Gd3Pd6In2Sn3 (Pmmn)

The starting structure is that of Pr3Au6Sn5 (Pmmn), with Pr replaced by Gd, Au replaced by Pd, and the Sn on one of its sites replaced by In.

Method
VASP relaxed the atoms and the lattice in PBE+U, with PBE PAW potentials (Pd, In_d, Sn_d, Gd), a 520 eV cutoff, Gaussian smearing of 0.1 eV, U = 6 eV on Gd f and 6×2×3 k-points along the computed cell's own vectors. The spins are collinear and spin–orbit coupling is left out, so no moment has an orbital part. An atom's moment is the part within a sphere round it, so the atoms' moments needn't add up to the cell's. In a test, a search of spin orders like the one below ended with antiparallel spins for three in four known antiferromagnets, and with parallel ones for seven in eight ferromagnets.

Computing times, on virtual CPUs of a shared Intel Xeon server
Method | k-points | Work | Runs | Total CPU time
PBE+U (VASP) | 6×2×3 | 1 cell of 28 atoms, relaxed | 5 | 91 h
A total includes any relaxation, mostly from another method's geometry, and further runs for band edges, spin states, other properties or references, whose cells and meshes can differ.

The PBE+U formation energy is against the pure elements, each relaxed by the same method, and has no fitted corrections. In a test on known compounds, such values lay typically 0.05 eV per atom from measured enthalpies, and over 0.18 in one case of ten. It doesn't show whether the crystal is stable against other compounds.

Structure
The crystal is orthorhombic (Pmmn). Its 28-atom cell in extended XYZ format, in Å:
28
Lattice="4.5803 0 0 0 12.9556 0 0 0 10.0105" pbc="T T T"
Pd 0 11.057 8.632
Pd 0 1.898 8.632
Pd 2.29 8.376 1.379
Pd 2.29 4.579 1.379
Pd 0 0 4.13
Pd 2.29 6.478 5.88
Pd 0 4.821 5.324
Pd 0 8.134 5.324
Pd 2.29 1.657 4.687
Pd 2.29 11.299 4.687
Pd 0 0 0.865
Pd 2.29 6.478 9.145
In 0 4.58 9.863
In 0 8.376 9.863
In 2.29 1.898 0.148
In 2.29 11.058 0.148
Sn 0 10.841 5.969
Sn 0 2.114 5.969
Sn 2.29 8.592 4.042
Sn 2.29 4.364 4.042
Sn 0 6.478 7.482
Sn 2.29 0 2.528
Gd 0 10.373 2.541
Gd 0 2.582 2.541
Gd 2.29 9.06 7.469
Gd 2.29 3.896 7.469
Gd 0 6.478 2.636
Gd 2.29 0 7.374

Spin moments in μB, in the same order of atoms:
PBE+U: 0.01 0.01 0.01 0.01 0.02 0.02 0.00 0.00 0.00 0.00 −0.01 −0.01 0.01 0.01 0.01 0.01 0.00 0.00 0.00 0.00 −0.01 −0.01 6.93 6.93 6.93 6.93 6.95 6.95

Results
Property | Method and value
Net spin moment of the 28-atom cell | PBE+U gives 44.04 μB
Formation energy | PBE+U gives −0.727 eV/atom
Volume | PBE+U gives 21.22 Å³ per atom

In PBE+U the state given has parallel spins, and no gap or one of under 0.1 eV. Its spins started with sizes of 7 μB on Gd. The crystal was first relaxed from a start with parallel spins, and two other patterns of signs were then tried at that geometry. The first state is the one given. The nearest other had antiparallel spins that cancel, and lay 3 meV per atom of Gd above it. So small a difference leaves the true order open. The relaxation kept the symmetry of the atoms and their starting spins. Any distortions of under 0.02 Å were then averaged out.